Relaxed structures: Li

In pure Li, a fraction x of the Li atoms was replaced by Zn. Every composition used one cell of 6 atoms, and the atoms and the lattice relaxed.

Li (P63/mmc), relaxed in PBE (VASP):
{"group": "P6_3/mmc", "cell": {"a": 3.049, "c": 4.996}, "sites": [["Li", "2d", "1/3", "2/3", 0.75]]}

Li (P63/mmc), relaxed in PW91 (GPAW):
{"group": "P6_3/mmc", "cell": {"a": 3.062, "c": 5.019}, "sites": [["Li", "2c", "1/3", "2/3", 0.25]]}

LiZn (Cmmm), relaxed in PBE (VASP):
{"group": "Cmmm", "cell": {"a": 4.4, "b": 9.214, "c": 4.358}, "sites": [["Li", "2c", 0, 0.5, 0.5], ["Li", "4i", 0, 0.3261, 0], ["Zn", "2a", 0, 0, 0], ["Zn", "4j", 0, 0.1635, 0.5]]}

LiZn (Cmmm), relaxed in PW91 (GPAW):
{"group": "Cmmm", "cell": {"a": 4.404, "b": 9.216, "c": 4.354}, "sites": [["Li", "2c", 0, 0.5, 0.5], ["Li", "4i", 0, 0.3261, 0], ["Zn", "2a", 0, 0, 0], ["Zn", "4j", 0, 0.1634, 0.5]]}

LiZn (Cmmm), relaxed in r2SCAN (VASP):
{"group": "Cmmm", "cell": {"a": 4.368, "b": 9.104, "c": 4.314}, "sites": [["Li", "2c", 0, 0.5, 0.5], ["Li", "4i", 0, 0.325, 0], ["Zn", "2a", 0, 0, 0], ["Zn", "4j", 0, 0.1613, 0.5]]}
